Relaxed structures: Cs3LaI6

In Cs3LaI6, one Cs atom in 12 (next to 2 Cs and 8 I) was replaced by K or Rb. All runs used one cell of 40 atoms, in which the atoms and the lattice relaxed.

K substituting for Cs (next to 2 Cs and 8 I) in Cs3LaI6 (P42/m), 1 in 12, relaxed in HSE06:
{"group": "C2/m", "cell": {"a": 21.471, "b": 17.802, "c": 15.195, "beta": 134.88}, "sites": [["Cs", "2b", 0, 0.5, 0], ["Cs", "4g", 0, 0.2507, 0], ["Cs", "4i", 0.0925, 0, 0.4165], ["Cs", "4i", 0.0944, 0.5, 0.4196], ["Cs", "8j", 0.1758, 0.2519, 0.7676], ["I", "4i", 0.1392, 0.5, 0.7134], ["I", "4i", 0.14, 0, 0.7155], ["I", "8j", 0.0737, 0.2519, 0.4331], ["I", "8j", 0.1166, 0.1223, 0.9453], ["I", "8j", 0.124, 0.3736, 0.9448], ["I", "8j", 0.1765, 0.124, 0.2974], ["I", "8j", 0.1792, 0.3758, 0.2995], ["K", "2a", 0, 0, 0], ["La", "4f", 0.25, 0.25, 0.5], ["La", "4i", 0.2477, 0, 0]]}

K substituting for Cs (next to 2 Cs and 8 I) in Cs3LaI6 (P42/m), 1 in 12, relaxed in PBEsol:
{"group": "C2/m", "cell": {"a": 20.864, "b": 17.213, "c": 14.763, "beta": 134.92}, "sites": [["Cs", "2b", 0, 0.5, 0], ["Cs", "4g", 0, 0.2515, 0], ["Cs", "4i", 0.0878, 0, 0.7687], ["Cs", "4i", 0.0891, 0.5, 0.7694], ["Cs", "8j", 0.1804, 0.2517, 0.5925], ["I", "4i", 0.1415, 0.5, 0.5734], ["I", "4i", 0.1422, 0, 0.5726], ["I", "8j", 0.0686, 0.2524, 0.7118], ["I", "8j", 0.1119, 0.1247, 0.2872], ["I", "8j", 0.118, 0.372, 0.3], ["I", "8j", 0.1782, 0.122, 0.0627], ["I", "8j", 0.1824, 0.378, 0.0674], ["K", "2a", 0, 0, 0], ["La", "4e", 0.25, 0.25, 0], ["La", "4i", 0.2481, 0, 0.4961]]}

K substituting for Cs (next to 2 Cs and 8 I) in Cs3LaI6 (P42/m), 1 in 12, relaxed in r2SCAN:
{"group": "C2/m", "cell": {"a": 21.337, "b": 17.6, "c": 15.091, "beta": 134.94}, "sites": [["Cs", "2b", 0, 0.5, 0], ["Cs", "4g", 0, 0.2514, 0], ["Cs", "4i", 0.0893, 0, 0.7686], ["Cs", "4i", 0.0906, 0.5, 0.7693], ["Cs", "8j", 0.1788, 0.2515, 0.5895], ["I", "4i", 0.1409, 0.5, 0.5707], ["I", "4i", 0.1416, 0, 0.5696], ["I", "8j", 0.0707, 0.2519, 0.7134], ["I", "8j", 0.1136, 0.1234, 0.2874], ["I", "8j", 0.1203, 0.3729, 0.3018], ["I", "8j", 0.1777, 0.1229, 0.0602], ["I", "8j", 0.1812, 0.3769, 0.0641], ["K", "2a", 0, 0, 0], ["La", "4e", 0.25, 0.25, 0], ["La", "4i", 0.2479, 0, 0.4955]]}

Rb substituting for Cs (next to 2 Cs and 8 I) in Cs3LaI6 (P42/m), 1 in 12, relaxed in HSE06:
{"group": "C2/m", "cell": {"a": 21.527, "b": 17.823, "c": 15.221, "beta": 134.97}, "sites": [["Cs", "2b", 0, 0.5, 0], ["Cs", "4g", 0, 0.2504, 0], ["Cs", "4i", 0.0925, 0, 0.4169], ["Cs", "4i", 0.0937, 0.5, 0.4188], ["Cs", "8j", 0.1753, 0.2509, 0.7679], ["I", "4i", 0.1397, 0.5, 0.714], ["I", "4i", 0.1402, 0, 0.7152], ["I", "8j", 0.0743, 0.2517, 0.4339], ["I", "8j", 0.1188, 0.1238, 0.9443], ["I", "8j", 0.1227, 0.3741, 0.944], ["I", "8j", 0.1765, 0.1242, 0.2977], ["I", "8j", 0.1789, 0.3757, 0.2995], ["La", "4f", 0.25, 0.25, 0.5], ["La", "4i", 0.2488, 0, 0.0001], ["Rb", "2a", 0, 0, 0]]}

Rb substituting for Cs (next to 2 Cs and 8 I) in Cs3LaI6 (P42/m), 1 in 12, relaxed in PBEsol:
{"group": "C2/m", "cell": {"a": 20.898, "b": 17.238, "c": 14.787, "beta": 134.94}, "sites": [["Cs", "2b", 0, 0.5, 0], ["Cs", "4g", 0, 0.251, 0], ["Cs", "4i", 0.088, 0, 0.7683], ["Cs", "4i", 0.0889, 0.5, 0.769], ["Cs", "8j", 0.18, 0.2508, 0.5917], ["I", "4i", 0.1421, 0.5, 0.5736], ["I", "4i", 0.1425, 0, 0.5731], ["I", "8j", 0.069, 0.2519, 0.7119], ["I", "8j", 0.1137, 0.126, 0.2916], ["I", "8j", 0.1171, 0.3723, 0.2987], ["I", "8j", 0.1789, 0.1222, 0.0631], ["I", "8j", 0.1819, 0.3779, 0.0666], ["La", "4e", 0.25, 0.25, 0], ["La", "4i", 0.2489, 0, 0.4977], ["Rb", "2a", 0, 0, 0]]}

Rb substituting for Cs (next to 2 Cs and 8 I) in Cs3LaI6 (P42/m), 1 in 12, relaxed in r2SCAN:
{"group": "C2/m", "cell": {"a": 21.367, "b": 17.623, "c": 15.118, "beta": 134.94}, "sites": [["Cs", "2b", 0, 0.5, 0], ["Cs", "4g", 0, 0.2509, 0], ["Cs", "4i", 0.0894, 0, 0.7682], ["Cs", "4i", 0.0904, 0.5, 0.7688], ["Cs", "8j", 0.1784, 0.2508, 0.5886], ["I", "4i", 0.1415, 0.5, 0.5709], ["I", "4i", 0.1419, 0, 0.5702], ["I", "8j", 0.0711, 0.2515, 0.7136], ["I", "8j", 0.1155, 0.1248, 0.292], ["I", "8j", 0.1193, 0.3732, 0.3003], ["I", "8j", 0.1782, 0.1231, 0.0603], ["I", "8j", 0.1808, 0.3768, 0.0633], ["La", "4e", 0.25, 0.25, 0], ["La", "4i", 0.2488, 0, 0.4973], ["Rb", "2a", 0, 0, 0]]}
